Relaxed structures: ZrTiSi2

Biaxial strain was applied to ZrTiSi2 in the (001) plane. Positive strain is tensile. Indices refer to the conventional cell of the ordered crystal (Pmn21). The atoms and the rest of the lattice relaxed, so that the only stress is the imposed one.

ZrTiSi2 (Pmn21), -0.5% biaxial strain in the (001) plane, relaxed in PBEsol (GPAW):
{"group": "Pmn2_1", "cell": {"a": 3.683, "b": 6.664, "c": 5.152}, "sites": [["Si", "2a", 0, 0.2217, 0.8584], ["Si", "2a", 0, 0.6907, 0.6417], ["Ti", "2a", 0, 0.5752, 0.1263], ["Zr", "2a", 0, 0.076, 0.3736]]}

ZrTiSi2 (Pmn21), +0.5% biaxial strain in the (001) plane, relaxed in PBEsol (GPAW):
{"group": "Pmn2_1", "cell": {"a": 3.72, "b": 6.731, "c": 5.126}, "sites": [["Si", "2a", 0, 0.2222, 0.8576], ["Si", "2a", 0, 0.6916, 0.6426], ["Ti", "2a", 0, 0.5735, 0.1275], ["Zr", "2a", 0, 0.0743, 0.3724]]}

ZrTiSi2 (Pmn21), +1% biaxial strain in the (001) plane, relaxed in PBEsol (GPAW):
{"group": "Pmn2_1", "cell": {"a": 3.739, "b": 6.764, "c": 5.113}, "sites": [["Si", "2a", 0, 0.2225, 0.8571], ["Si", "2a", 0, 0.692, 0.643], ["Ti", "2a", 0, 0.5726, 0.1281], ["Zr", "2a", 0, 0.0734, 0.3718]]}

ZrTiSi2 (Pmn21), +1% biaxial strain in the (001) plane, other dimensions held, relaxed in PBEsol (GPAW):
{"group": "Pmn2_1", "cell": {"a": 3.739, "b": 6.764, "c": 5.139}, "sites": [["Si", "2a", 0, 0.2222, 0.8574], ["Si", "2a", 0, 0.6918, 0.6427], ["Ti", "2a", 0, 0.5731, 0.1278], ["Zr", "2a", 0, 0.074, 0.3721]]}
